Relaxed structures: AlB5P6

Hydrostatic pressure was applied to AlB5P6. The atoms and the lattice relaxed at each pressure.

AlB5P6 (P-62m), at 2 GPa, relaxed in PBE+D3(BJ) (GPAW):
{"group": "P-62m", "cell": {"a": 5.743, "c": 6.465}, "sites": [["Al", "1b", 0, 0, 0.5], ["B", "1a", 0, 0, 0], ["B", "2c", "1/3", "2/3", 0], ["B", "2d", "1/3", "2/3", 0.5], ["P", "3f", 0, 0.6663, 0], ["P", "3g", 0, 0.3774, 0.5]]}

AlB5P6 (P-62m), at 4 GPa, relaxed in PBE+D3(BJ) (GPAW):
{"group": "P-62m", "cell": {"a": 5.724, "c": 6.216}, "sites": [["Al", "1b", 0, 0, 0.5], ["B", "1a", 0, 0, 0], ["B", "2c", "1/3", "2/3", 0], ["B", "2d", "1/3", "2/3", 0.5], ["P", "3f", 0, 0.6663, 0], ["P", "3g", 0, 0.3778, 0.5]]}

AlB5P6 (P-62m), at 6 GPa, relaxed in PBE+D3(BJ) (GPAW):
{"group": "P-62m", "cell": {"a": 5.71, "c": 6.026}, "sites": [["Al", "1b", 0, 0, 0.5], ["B", "1a", 0, 0, 0], ["B", "2c", "1/3", "2/3", 0], ["B", "2d", "1/3", "2/3", 0.5], ["P", "3f", 0, 0.6663, 0], ["P", "3g", 0, 0.3788, 0.5]]}
